Ca2La2IrRu3Sn4 (Fmm2)

Ca2La2IrRu3Sn4 was built from CaLaRu2Sn2 (P4mm) by replacing 25% of the Ru by Ir in an ordered pattern.

The geometry is from r2SCAN (500 eV cutoff) under symmetry constraints. Values from PBEsol and the machine-learned potential PET-MAD-S 1.6 follow a separate relaxation.

Computing times, on virtual CPUs of a shared AMD EPYC server
Method | k-points | One run
r2SCAN | 5×5×5 | 2.1 min on 1 CPU
PBEsol | 5×5×5 | 82 s on 1 CPU
r2SCAN+rVV10+SOC | 5×5×5 | 91 s on 4 CPUs
PET-MAD-S 1.6 | n/a | under 1 s on 1 CPU
One run is the wall time to compute the 12-atom cell from scratch, at fixed geometry with those k-points, plus any analysis of its bands, orbitals and charges, which differs between methods.

The density of states is a broadened average over interpolated bands, and can be 20% or more from the value at the Fermi level itself.

Formation energy (eV/atom): r2SCAN gives −0.574, PBEsol gives −0.507, PET-MAD-S 1.6 gives −0.570
Volume per atom (Å³): r2SCAN gives 24.41, PBEsol gives 23.66, PET-MAD-S 1.6 gives 24.43
Bulk modulus (GPa): PBEsol gives 73, PET-MAD-S 1.6 gives 61
Density of states within 0.4 eV of E_F (states/eV per atom): r2SCAN gives 0.56, PBEsol gives 0.61

It has no band gap in r2SCAN, and the states at the Fermi level are mainly Sn p, Ru d and La d.

At 0 K, r2SCAN finds no imaginary vibration at the zone centre. Its r2SCAN energy of mixing from CaLaRu2Sn2 and CaLaIr2Sn2 in the P4mm structure is −5 meV/atom.

The crystal is orthorhombic (Fmm2). Its primitive cell in fractional coordinates:
a, b, c = 6.456, 6.456, 8.378 Å; α, β, γ = 112.61°, 112.61°, 90.14°
Ca 0.0007 0.0007 0.9975
Ca 0.4968 0.4968 0.9975
Ir 0.1015 0.1015 0.703
Ru 0.5997 0.5997 0.6993
Ru 0.6004 0.1004 0.7008
Ru 0.1004 0.6004 0.7008
Sn 0.2521 0.2521 0.5009
Sn 0.7488 0.7488 0.5009
Sn 0.4564 0.95 0.9064
Sn 0.95 0.4564 0.9064
La 0.2014 0.701 0.4024
La 0.701 0.2014 0.4024